Crystal record: In5AlP4Sb2 (P3m1)

The starting structure is that of InP (F-43m), with 1/3 of the P replaced by Sb and 1/6 of the In replaced by Al in one ordered arrangement.

How was it computed?
The geometry is from r2SCAN (our DFT code, 500 eV cutoff) under symmetry constraints. Values from PBEsol (VASP) and the machine-learned potential SevenNet-l3i5 follow a separate relaxation.

Computing times, on virtual CPUs of a shared Intel Xeon server
Method | k-points | One run
r2SCAN (our DFT code) | 8×8×2 | 2.5 min on 1 CPU
r2SCAN (GPAW) | 8×8×2 | not given
PBEsol (VASP) | 8×8×2 | not given
MS0 (VASP) | 8×8×2 | not given
r2SCAN+SOC (our DFT code) | 8×8×2 | 2.1 min on 4 CPUs
Hartree-Fock (VASP) | 5×5×1 | not given
HSE06 (our DFT code) | 8×8×2 | 2.2 min on 8 CPUs
SevenNet-l3i5 | n/a | under 1 s on 1 CPU
One run is the wall time to compute the 12-atom cell from scratch, at fixed geometry with those k-points, plus any analysis of its bands, orbitals and charges, which differs between methods.

The formation energy's elemental references include orthorhombic P.

Where are the atoms?
Trigonal, P3m1 (No. 156), with a = 4.270 Å, c = 21.077 Å
Al 1b (1/3, 2/3, 0.6582)
P 1b (1/3, 2/3, 0.3074), 1c (2/3, 1/3, 0.4673), 1a (0, 0, 0.6282), 1b (1/3, 2/3, 0.7703)
In 1a (0, 0, 0.9983), 1b (1/3, 2/3, 0.1867), 1c (2/3, 1/3, 0.3458), 1a (0, 0, 0.5059), 1c (2/3, 1/3, 0.8087)
Sb 1a (0, 0, 0.1308), 1c (2/3, 1/3, 0.9425)

What does the calculation predict?
Formation energy (eV/atom): r2SCAN gives −0.302, PBEsol gives −0.141, SevenNet-l3i5 gives −0.184
Volume per atom (Å³): r2SCAN gives 27.74, PBEsol gives 27.35, SevenNet-l3i5 gives 28.54
Bulk modulus (GPa): SevenNet-l3i5 gives 50

It has no band gap in r2SCAN. It has none in HSE06 either. Hartree-Fock typically makes a semiconductor's gap 5.9 eV too wide. Hartree-Fock in the program VASP disagrees on the band gap, giving 5.00 eV.

What is known of its stability?
At 0 K, SevenNet-l3i5 finds no imaginary vibration in a supercell of 48 atoms.